Crystal record: CrCo12Sn3 (P4/mmm)

This crystal was modelled from CrNi12Sn3 (P4/mmm) by replacing Ni by Co.

We optimised the atoms and lattice with plane-wave PBEsol in VASP, keeping the symmetry. We then ran r2SCAN (VASP) on the result. For comparison we relaxed it with the machine-learned potential SevenNet-l3i5.

Computing times, on virtual CPUs of a shared Intel Xeon server
Method | k-points | One run
PBEsol (VASP) | 9×9×2 | not given
r2SCAN (VASP) | 9×9×2 | not given
SevenNet-l3i5 | n/a | 1.3 s on 1 CPU
PBEsol+DMFT (w2dynamics) | 10×10×2 | 17 min on 16 CPUs
One run is the wall time to compute the 16-atom cell from scratch, at fixed geometry with those k-points, plus any analysis of its bands, orbitals and charges, which differs between methods. DMFT's k-points and times are for primitive cells, which can have fewer atoms, and one run covers its bands and all the iterations of its loop.

The density of states is a broadened average over interpolated bands, and can be 20% or more from the value at the Fermi level itself. The spins were started parallel, and another order may lie lower.

The crystal is tetragonal (P4/mmm). Its primitive cell in extended XYZ format, in Å:
16
Lattice="3.6244 0 0 0 3.6244 0 0 0 14.4095" pbc="T T T"
Cr 0 0 0
Co 1.812 1.812 0
Co 1.812 1.812 7.205
Co 1.812 1.812 3.515
Co 1.812 1.812 10.894
Co 0 1.812 1.579
Co 0 1.812 12.831
Co 1.812 0 1.579
Co 1.812 0 12.831
Co 0 1.812 5.337
Co 0 1.812 9.072
Co 1.812 0 5.337
Co 1.812 0 9.072
Sn 0 0 7.205
Sn 0 0 3.463
Sn 0 0 10.947

Property | Method and value
Formation energy (eV/atom) | SevenNet-l3i5 gives 0.032
Spin moment per atom (μB) | r2SCAN gives 1.17
Volume per atom (Å³) | SevenNet-l3i5 gives 12.62
Bulk modulus (GPa) | SevenNet-l3i5 gives 155
Density of states within 0.4 eV of E_F (states/eV per atom) | r2SCAN gives 0.90

Dynamical mean-field theory (PBEsol+DMFT in w2dynamics; U = 7.3 eV and J = 0.88 eV on Co d; U = 4.5 eV and J = 0.7 eV on Cr d) describes the paramagnet at 600 K. Such results depend on U and J. The paramagnet is a Fermi liquid. It has a mass enhancement of 2.1 and unscreened d moments of up to 0.7 μB.

At 0 K, SevenNet-l3i5 finds it unstable, with imaginary vibration at the zone centre (down to 103i cm⁻¹). In PBEsol it is unstable against its elements.